Relaxed structures: Pd4Ni2Ge3

The amount of Li in Pd4Ni2Ge3 was varied, by putting it in place of one Pd atom (site 3 of 3) in cells of 36, 18 and 9 atoms. In each cell the atoms and the lattice relaxed.

Pd4Ni2Ge3 (Amm2), relaxed in r2SCAN (VASP):
{"group": "Amm2", "cell": {"a": 3.555, "b": 10.899, "c": 6.498}, "sites": [["Ge", "2b", 0.5, 0, 0.0124], ["Ge", "4d", 0, 0.1706, 0.4917], ["Ni", "4d", 0, 0.1286, 0.1297], ["Pd", "2a", 0, 0, 0.7413], ["Pd", "2b", 0.5, 0, 0.3929], ["Pd", "4e", 0.5, 0.2045, 0.8054]]}

Pd4Ni2Ge3 (Amm2), relaxed in PBEsol (VASP):
{"group": "Amm2", "cell": {"a": 3.5, "b": 10.912, "c": 6.469}, "sites": [["Ge", "2b", 0.5, 0, 0.012], ["Ge", "4d", 0, 0.1705, 0.4927], ["Ni", "4d", 0, 0.1292, 0.1303], ["Pd", "2a", 0, 0, 0.7408], ["Pd", "2b", 0.5, 0, 0.3929], ["Pd", "4e", 0.5, 0.2034, 0.8041]]}

Pd4Ni2Ge3 (Amm2), relaxed in LDA (GPAW):
{"group": "Amm2", "cell": {"a": 3.477, "b": 10.787, "c": 6.409}, "sites": [["Ge", "2b", 0.5, 0, 0.0121], ["Ge", "4d", 0, 0.1705, 0.4924], ["Ni", "4d", 0, 0.1292, 0.1304], ["Pd", "2a", 0, 0, 0.7406], ["Pd", "2b", 0.5, 0, 0.3926], ["Pd", "4e", 0.5, 0.2037, 0.8046]]}

Li substituting for Pd (site 3 of 3) in Pd4Ni2Ge3 (Amm2), 6.25% Li, relaxed in r2SCAN (VASP):
{"group": "Amm2", "cell": {"a": 11.002, "b": 6.99, "c": 13.01}, "sites": [["Ge", "4c", 0.168, 0, 0.252], ["Ge", "4c", 0.1765, 0, 0.7553], ["Ge", "4c", 0.3282, 0, 0.0068], ["Ge", "4c", 0.3287, 0, 0.5044], ["Ge", "4d", 0, 0.2489, 0.9883], ["Ge", "4e", 0.5, 0.2485, 0.2452], ["Li", "2a", 0, 0, 0.6253], ["Ni", "4c", 0.1265, 0, 0.4329], ["Ni", "4c", 0.1325, 0, 0.9357], ["Ni", "4c", 0.368, 0, 0.1856], ["Ni", "4c", 0.3732, 0, 0.6847], ["Pd", "2a", 0, 0, 0.1275], ["Pd", "2b", 0.5, 0, 0.3815], ["Pd", "2b", 0.5, 0, 0.8816], ["Pd", "4d", 0, 0.2299, 0.7959], ["Pd", "4e", 0.5, 0.2485, 0.0553], ["Pd", "8f", 0.1951, 0.237, 0.6002], ["Pd", "8f", 0.2974, 0.2468, 0.3496]]}

Li substituting for Pd (site 3 of 3) in Pd4Ni2Ge3 (Amm2), 6.25% Li, relaxed in PBEsol (VASP):
{"group": "Amm2", "cell": {"a": 11.014, "b": 6.872, "c": 12.982}, "sites": [["Ge", "4c", 0.1678, 0, 0.2517], ["Ge", "4c", 0.1759, 0, 0.7551], ["Ge", "4c", 0.3285, 0, 0.0062], ["Ge", "4c", 0.329, 0, 0.504], ["Ge", "4d", 0, 0.2493, 0.9891], ["Ge", "4e", 0.5, 0.2482, 0.2453], ["Li", "2a", 0, 0, 0.6271], ["Ni", "4c", 0.1274, 0, 0.4322], ["Ni", "4c", 0.1332, 0, 0.9356], ["Ni", "4c", 0.3669, 0, 0.1851], ["Ni", "4c", 0.3722, 0, 0.6843], ["Pd", "2a", 0, 0, 0.1282], ["Pd", "2b", 0.5, 0, 0.3822], ["Pd", "2b", 0.5, 0, 0.8819], ["Pd", "4d", 0, 0.2312, 0.797], ["Pd", "4e", 0.5, 0.2481, 0.0556], ["Pd", "8f", 0.1946, 0.2374, 0.6], ["Pd", "8f", 0.2984, 0.2468, 0.3496]]}

Li substituting for Pd (site 3 of 3) in Pd4Ni2Ge3 (Amm2), 12.5% Li, relaxed in r2SCAN (VASP):
{"group": "Imm2", "cell": {"a": 6.847, "b": 11.092, "c": 6.544}, "sites": [["Ge", "4c", 0.2473, 0, 0.9792], ["Ge", "4d", 0, 0.1795, 0.518], ["Ge", "4d", 0, 0.3322, 0.004], ["Li", "2a", 0, 0, 0.2635], ["Ni", "4d", 0, 0.1335, 0.8702], ["Ni", "4d", 0, 0.3726, 0.3634], ["Pd", "2b", 0, 0.5, 0.7559], ["Pd", "4c", 0.2332, 0, 0.5959], ["Pd", "8e", 0.2331, 0.1933, 0.2048]]}

Li substituting for Pd (site 3 of 3) in Pd4Ni2Ge3 (Amm2), 12.5% Li, relaxed in PBEsol (VASP):
{"group": "Imm2", "cell": {"a": 6.515, "b": 11.266, "c": 6.634}, "sites": [["Ge", "4c", 0.2433, 0, 0.0187], ["Ge", "4d", 0, 0.1796, 0.4843], ["Ge", "4d", 0, 0.3336, 0.9966], ["Li", "2a", 0, 0, 0.7242], ["Ni", "4d", 0, 0.1398, 0.1357], ["Ni", "4d", 0, 0.3697, 0.638], ["Pd", "2b", 0, 0.5, 0.2372], ["Pd", "4c", 0.2329, 0, 0.3956], ["Pd", "8e", 0.2316, 0.1905, 0.8002]]}

Li substituting for Pd (site 3 of 3) in Pd4Ni2Ge3 (Amm2), 25% Li, relaxed in r2SCAN (VASP):
9
Lattice="3.2623 0 0 0 5.668 3.304 0 -5.668 3.304" pbc="T T T"
Ge 1.631 0 0.176
Ni 0 -1.54 0.899
Ni 0 1.54 0.899
Pd 1.631 0 2.711
Ge 0 -1.988 3.217
Ge 0 1.988 3.217
Li 0 0 4.864
Pd 1.631 -2.049 5.224
Pd 1.631 2.049 5.224

Li substituting for Pd (site 3 of 3) in Pd4Ni2Ge3 (Amm2), 25% Li, relaxed in PBEsol (VASP):
9
Lattice="3.0906 0 0 0 5.7704 3.3522 0 -5.7704 3.3522" pbc="T T T"
Ge 1.545 0 0.172
Pd 1.545 0 2.697
Ge 0 -2.024 3.267
Ge 0 2.024 3.267
Ni 0 -4.145 4.295
Ni 0 4.145 4.295
Li 0 0 4.867
Pd 1.545 -2.053 5.331
Pd 1.545 2.053 5.331

Li substituting for Pd (site 3 of 3) in Pd4Ni2Ge3 (Amm2), 25% Li, relaxed in LDA (GPAW):
9
Lattice="3.131 0 0 0 5.6532 3.2896 0 -5.6532 3.2896" pbc="T T T"
Ge 1.566 0 0.169
Pd 1.566 0 2.666
Ge 0 -1.979 3.205
Ge 0 1.979 3.205
Ni 0 -4.084 4.201
Ni 0 4.084 4.201
Li 0 0 4.805
Pd 1.566 -2.028 5.222
Pd 1.566 2.028 5.222
